Ni3Cu2Al (C2/m)

Ni3Cu2Al was built from Ni3Cu2Ga (P-3m1) by replacing Ga by Al.

The geometry is from r2SCAN (our DFT code, 500 eV cutoff) under symmetry constraints. Single-point runs followed with the hybrid HSE06 (our DFT code). Values from PBEsol (our DFT code) and the machine-learned potential PET-OMat-S follow a separate relaxation.

Computing times, on virtual CPUs of a shared Intel Xeon server
Method | k-points | One run
r2SCAN (our DFT code) | 10×10×7 | 1.9 min on 1 CPU
r2SCAN (VASP) | 10×10×7 | not given
PBEsol (our DFT code) | 10×10×7 | 1.7 min on 1 CPU
rSCAN (VASP) | 10×10×7 | not given
TASK (VASP) | 10×10×7 | not given
HSE06 (our DFT code) | 8×8×6 | 86 s on 4 CPUs
PET-OMat-S | n/a | under 1 s on 1 CPU
PBEsol+DMFT (w2dynamics) | 10×10×8 | not given
One run is the wall time to compute the 6-atom cell from scratch, at fixed geometry with those k-points, plus any analysis of its bands, orbitals and charges, which differs between methods. DMFT's k-points and times are for primitive cells, which can have fewer atoms, and one run covers its bands and all the iterations of its loop.

The properties listed below are for a state with no moment on Ni. HSE06 tends to make a metal's bands too wide and its moments too large, so a GGA is often nearer to measurement. The density of states is a broadened average over interpolated bands, and can be 20% or more from the value at the Fermi level itself. A review of the runs doubts the density of states from HSE06 (our DFT code), as the k-mesh, or the interpolation on it, may be too coarse.

Property | r2SCAN | HSE06 | PBEsol | PET-OMat-S
Formation energy (eV/atom) | −0.224 | n/a | −0.246 | −0.240
Volume per atom (Å³) | 11.10 | n/a | 11.04 | 11.43
Density of states at E_F (states/eV per atom) | 0.44 | 0.22 | 0.46 | n/a
Highest phonon at Γ (cm⁻¹) | n/a | n/a | 336 | 324

It has no band gap in r2SCAN, and the states at the Fermi level are mainly Ni d. It has none in HSE06 either. Dynamical mean-field theory (PBEsol+DMFT in w2dynamics; U = 8.5 eV and J = 0.93 eV on Ni d) describes the paramagnet at 600 K. Such results depend on U and J. The paramagnet is a Fermi liquid. It has a mass enhancement of 1.3 and no large unscreened d moment.

At 0 K, PBEsol finds it unstable against strain.

data_Ni3Cu2Al
_symmetry_space_group_name_H-M 'C2/m'
_symmetry_Int_Tables_number 12
_cell_length_a 6.84
_cell_length_b 3.999
_cell_length_c 4.872
_cell_angle_alpha 90
_cell_angle_beta 91.03
_cell_angle_gamma 90
loop_
_atom_site_label
_atom_site_fract_x
_atom_site_fract_y
_atom_site_fract_z
Ni1 0 0 0
Ni2 0.3331 0 0.336
Cu1 0.6664 0 0.1619
Al1 0 0 0.5